Relaxed structures: Cd4ZnS4Te

Films of Cd4ZnS4Te were cut with (010) or (100) faces. Each has the bulk's composition, and bare surfaces. Indices refer to the conventional cell of the ordered crystal (Imm2). The in-plane lattice was held at the bulk's, and all atoms relaxed.

Cd4ZnS4Te (Imm2), relaxed in HSE06:
{"group": "Imm2", "cell": {"a": 4.191, "b": 4.192, "c": 29.621}, "sites": [["Cd", "2a", 0, 0, 0.0054], ["Cd", "2a", 0, 0, 0.1846], ["Cd", "2a", 0, 0, 0.4071], ["Cd", "2a", 0, 0, 0.8082], ["S", "2b", 0, 0.5, 0.135], ["S", "2b", 0, 0.5, 0.3578], ["S", "2b", 0, 0.5, 0.5546], ["S", "2b", 0, 0.5, 0.9562], ["Te", "2b", 0, 0.5, 0.7464], ["Zn", "2a", 0, 0, 0.5947]]}

Cd4ZnS4Te (Imm2), relaxed in r2SCAN+rVV10:
{"group": "Imm2", "cell": {"a": 4.166, "b": 4.167, "c": 29.345}, "sites": [["Cd", "2a", 0, 0, 0.0059], ["Cd", "2a", 0, 0, 0.1838], ["Cd", "2a", 0, 0, 0.4074], ["Cd", "2a", 0, 0, 0.8083], ["S", "2b", 0, 0.5, 0.1341], ["S", "2b", 0, 0.5, 0.358], ["S", "2b", 0, 0.5, 0.5552], ["S", "2b", 0, 0.5, 0.9566], ["Te", "2b", 0, 0.5, 0.7461], ["Zn", "2a", 0, 0, 0.5946]]}

The (010) surface of Cd4ZnS4Te (Imm2), 8.3 Å film, relaxed in HSE06:
40
Lattice="4.1913 0 0 0 29.6206 0 0 0 19.219" pbc="T T F"
S 0 3.75 6.095
S 0 10.782 6.093
Te 0 22.084 6.3
S 0 27.975 6.369
Cd 2.096 9.545 6.515
Zn 2.096 2.918 6.74
S 0 16.639 6.764
Cd 2.096 26.867 7.072
Cd 2.096 15.414 7.202
Cd 2.096 20.666 7.341
Cd 0 5.461 7.932
Te 2.096 7.299 8.141
Cd 0 11.951 8.322
Cd 0 29.548 8.319
S 2.096 1.399 8.474
Cd 0 23.645 8.612
S 2.096 13.391 8.657
Zn 0 17.669 8.836
S 2.096 25.129 8.862
S 2.096 18.885 9.063
S 0 4.074 10.156
Zn 2.096 2.859 10.383
S 0 10.319 10.357
Cd 2.096 8.835 10.607
S 0 28.202 10.562
S 0 16.21 10.745
Cd 2.096 14.737 10.9
Cd 2.096 26.761 10.897
Te 0 22.109 11.078
Cd 2.096 20.271 11.287
Cd 0 5.856 11.878
Cd 0 0.603 12.017
Cd 0 12.056 12.147
S 2.096 1.829 12.455
Zn 0 17.729 12.479
Cd 0 24.356 12.704
S 2.096 13.165 12.85
Te 2.096 7.273 12.919
S 2.096 18.56 13.124
S 2.096 25.593 13.126

The (010) surface of Cd4ZnS4Te (Imm2), 8.3 Å film, relaxed in PBEsol:
40
Lattice="4.1452 0 0 0 29.2874 0 0 0 19.219" pbc="T T F"
S 0 3.7 6.101
S 0 10.676 6.097
Te 0 21.833 6.313
S 0 27.666 6.38
Cd 2.073 9.453 6.585
Zn 2.073 2.902 6.791
S 0 16.476 6.778
Cd 2.073 26.586 7.147
Cd 2.073 15.261 7.274
Cd 2.073 20.449 7.404
Cd 0 5.379 7.941
Te 2.073 7.206 8.167
Cd 0 11.801 8.325
Cd 0 29.208 8.329
S 2.073 1.382 8.495
Cd 0 23.359 8.617
S 2.073 13.228 8.676
Zn 0 17.466 8.844
S 2.073 24.829 8.887
S 2.073 18.655 9.082
S 0 4.012 10.137
S 0 10.185 10.332
Zn 2.073 2.823 10.375
S 0 27.871 10.543
Cd 2.073 8.715 10.602
S 0 16.026 10.724
Cd 2.073 14.564 10.89
Cd 2.073 26.445 10.894
Te 0 21.85 11.052
Cd 2.073 20.023 11.278
Cd 0 5.806 11.815
Cd 0 0.618 11.945
Cd 0 11.943 12.072
S 2.073 1.833 12.441
Zn 0 17.546 12.428
Cd 0 24.096 12.634
S 2.073 13.022 12.839
Te 2.073 7.189 12.906
S 2.073 18.344 13.118
S 2.073 25.32 13.122

The (010) surface of Cd4ZnS4Te (Imm2), 8.3 Å film, relaxed in r2SCAN:
40
Lattice="4.1844 0 0 0 29.5224 0 0 0 19.219" pbc="T T F"
S 0 3.703 6.093
S 0 10.763 6.081
Te 0 22.007 6.288
S 0 27.887 6.361
Cd 2.092 9.532 6.549
Zn 2.092 2.907 6.762
S 0 16.613 6.764
Cd 2.092 26.792 7.106
Cd 2.092 15.389 7.237
Cd 2.092 20.6 7.359
Cd 0 5.419 7.927
Te 2.092 7.262 8.141
Cd 0 11.91 8.318
Cd 0 29.452 8.313
S 2.092 1.401 8.491
Cd 0 23.549 8.609
S 2.092 13.348 8.666
Zn 0 17.613 8.835
S 2.092 25.035 8.876
S 2.092 18.807 9.069
S 0 4.045 10.15
S 0 10.274 10.343
Zn 2.092 2.852 10.384
Cd 2.092 8.788 10.61
S 0 28.109 10.553
S 0 16.162 10.728
Cd 2.092 14.691 10.906
Cd 2.092 26.671 10.901
Te 0 22.023 11.078
Cd 2.092 20.18 11.292
Cd 0 5.839 11.86
Cd 0 0.628 11.982
Cd 0 12.03 12.113
S 2.092 1.851 12.455
Zn 0 17.668 12.457
Cd 0 24.293 12.67
Te 2.092 7.245 12.931
S 2.092 13.125 12.858
S 2.092 18.464 13.126
S 2.092 25.524 13.138

The (010) surface of Cd4ZnS4Te (Imm2), 8.3 Å film, relaxed in r2SCAN+rVV10:
40
Lattice="4.166 0 0 0 29.3484 0 0 0 19.219" pbc="T T F"
S 0 3.672 6.086
S 0 10.71 6.077
Te 0 21.884 6.286
S 0 27.718 6.357
Cd 2.083 9.481 6.571
Zn 2.083 2.883 6.769
S 0 16.532 6.759
Cd 2.083 26.629 7.125
Cd 2.083 15.307 7.252
Cd 2.083 20.488 7.376
Cd 0 5.377 7.922
Te 2.083 7.215 8.152
Cd 0 11.839 8.314
Cd 0 29.273 8.311
S 2.083 1.39 8.502
Cd 0 23.402 8.61
S 2.083 13.269 8.675
Zn 0 17.513 8.833
S 2.083 24.881 8.893
S 2.083 18.697 9.078
S 0 4.022 10.141
S 0 10.207 10.326
Zn 2.083 2.839 10.386
S 0 27.943 10.544
Cd 2.083 8.728 10.609
S 0 16.064 10.717
Cd 2.083 14.599 10.908
Cd 2.083 26.514 10.905
Te 0 21.889 11.067
Cd 2.083 20.051 11.297
Cd 0 5.813 11.843
Cd 0 0.632 11.967
Cd 0 11.955 12.094
S 2.083 1.857 12.46
Zn 0 17.557 12.45
Cd 0 24.155 12.648
Te 2.083 7.209 12.933
S 2.083 13.044 12.862
S 2.083 18.346 13.133
S 2.083 25.384 13.142

The (100) surface of Cd4ZnS4Te (Imm2), 8.3 Å film, relaxed in HSE06:
40
Lattice="29.6206 0 0 0 4.1919 0 0 0 19.2179" pbc="T T F"
S 25.636 0 5.91
S 18.574 0 6.259
Te 7.379 0 6.397
S 2.058 0 6.496
S 13.245 0 6.61
Cd 19.832 2.096 6.584
Cd 26.743 2.096 6.604
Cd 14.463 2.096 7.096
Zn 2.865 2.096 7.175
Cd 8.78 2.096 7.461
Cd 24.009 0 7.809
Te 22.173 2.096 8.065
Cd 0.336 0 8.331
Zn 17.638 0 8.383
S 28.486 2.096 8.387
S 16.434 2.096 8.625
Cd 5.813 0 8.704
Cd 12.024 0 8.8
S 4.327 2.096 8.959
S 10.582 2.096 9.164
S 25.392 0 10.054
S 19.137 0 10.259
Cd 26.834 2.096 10.418
Cd 20.623 2.096 10.514
S 1.623 0 10.593
S 13.676 0 10.831
Zn 2.828 2.096 10.835
Cd 15.146 2.096 10.887
Te 7.363 0 11.153
Cd 9.198 2.096 11.409
Cd 23.59 0 11.757
Zn 17.675 0 12.043
Cd 29.274 0 12.121
Cd 5.021 0 12.634
Cd 11.933 0 12.614
S 28.056 2.096 12.607
S 16.869 2.096 12.722
Te 22.189 2.096 12.821
S 3.763 2.096 12.959
S 10.826 2.096 13.308

The (100) surface of Cd4ZnS4Te (Imm2), 8.3 Å film, relaxed in PBEsol:
40
Lattice="29.2874 0 0 0 4.1459 0 0 0 19.2179" pbc="T T F"
S 25.351 0 5.912
S 18.339 0 6.27
Te 7.288 0 6.419
S 2.049 0 6.506
S 13.079 0 6.614
Cd 19.592 2.073 6.652
Cd 26.427 2.073 6.675
Zn 2.821 2.073 7.23
Cd 14.28 2.073 7.166
Cd 8.656 2.073 7.531
Cd 23.755 0 7.812
Te 21.932 2.073 8.087
Cd 0.356 0 8.343
Zn 17.447 0 8.386
S 28.184 2.073 8.413
S 16.267 2.073 8.636
Cd 5.755 0 8.717
Cd 11.899 0 8.803
S 4.281 2.073 8.986
S 10.473 2.073 9.189
S 25.116 0 10.029
S 18.925 0 10.232
Cd 26.542 2.073 10.414
Cd 20.398 2.073 10.501
S 1.623 0 10.582
S 13.54 0 10.805
Zn 2.803 2.073 10.832
Cd 15 2.073 10.875
Te 7.289 0 11.131
Cd 9.111 2.073 11.406
Cd 23.3 0 11.687
Zn 17.465 0 11.988
Cd 28.923 0 12.052
Cd 11.783 0 12.543
Cd 4.948 0 12.566
S 27.722 2.073 12.604
S 16.692 2.073 12.712
Te 21.932 2.073 12.799
S 3.696 2.073 12.948
S 10.708 2.073 13.306

The (100) surface of Cd4ZnS4Te (Imm2), 8.3 Å film, relaxed in r2SCAN:
40
Lattice="29.5224 0 0 0 4.1852 0 0 0 19.2179" pbc="T T F"
S 25.561 0 5.898
S 18.475 0 6.261
Te 7.347 0 6.397
S 2.087 0 6.494
S 13.195 0 6.595
Cd 19.732 2.093 6.623
Cd 26.649 2.093 6.637
Cd 14.408 2.093 7.119
Zn 2.859 2.093 7.197
Cd 8.732 2.093 7.498
Cd 23.938 0 7.8
Te 22.099 2.093 8.062
Cd 0.359 0 8.326
Zn 17.572 0 8.383
S 28.412 2.093 8.398
S 16.391 2.093 8.629
Cd 5.79 0 8.707
Cd 11.996 0 8.794
S 4.305 2.093 8.979
S 10.556 2.093 9.178
S 25.318 0 10.04
S 19.066 0 10.239
Cd 26.757 2.093 10.424
Cd 20.551 2.093 10.511
S 1.63 0 10.589
S 13.651 0 10.82
Zn 2.811 2.093 10.835
Cd 15.12 2.093 10.892
Te 7.338 0 11.156
Cd 9.177 2.093 11.418
Cd 23.493 0 11.72
Zn 17.62 0 12.02
Cd 29.169 0 12.099
Cd 4.971 0 12.595
Cd 11.888 0 12.581
S 27.957 2.093 12.623
S 16.848 2.093 12.724
Te 22.108 2.093 12.82
S 3.714 2.093 12.956
S 10.799 2.093 13.32

The (100) surface of Cd4ZnS4Te (Imm2), 8.3 Å film, relaxed in r2SCAN+rVV10:
40
Lattice="29.3484 0 0 0 4.167 0 0 0 19.2179" pbc="T T F"
S 25.414 0 5.889
S 18.347 0 6.257
Te 7.302 0 6.402
S 2.088 0 6.487
S 13.102 0 6.59
Cd 19.606 2.083 6.643
Cd 26.493 2.083 6.653
Cd 14.315 2.083 7.132
Zn 2.853 2.083 7.204
Cd 8.674 2.083 7.526
Cd 23.801 0 7.79
Te 21.969 2.083 8.07
Cd 0.369 0 8.32
Zn 17.463 0 8.381
S 28.253 2.083 8.407
S 16.293 2.083 8.637
Cd 5.761 0 8.709
Cd 11.928 0 8.795
S 4.282 2.083 8.992
S 10.498 2.083 9.198
S 25.172 0 10.02
S 18.956 0 10.226
Cd 26.603 2.083 10.423
Cd 20.435 2.083 10.508
S 1.619 0 10.581
S 13.579 0 10.811
Zn 2.789 2.083 10.837
Cd 15.044 2.083 10.898
Te 7.295 0 11.148
Cd 9.127 2.083 11.428
Cd 23.348 0 11.692
Zn 17.527 0 12.014
Cd 28.989 0 12.086
Cd 4.931 0 12.575
Cd 11.819 0 12.565
S 27.776 2.083 12.628
S 16.762 2.083 12.731
Te 21.976 2.083 12.816
S 3.673 2.083 12.961
S 10.739 2.083 13.329
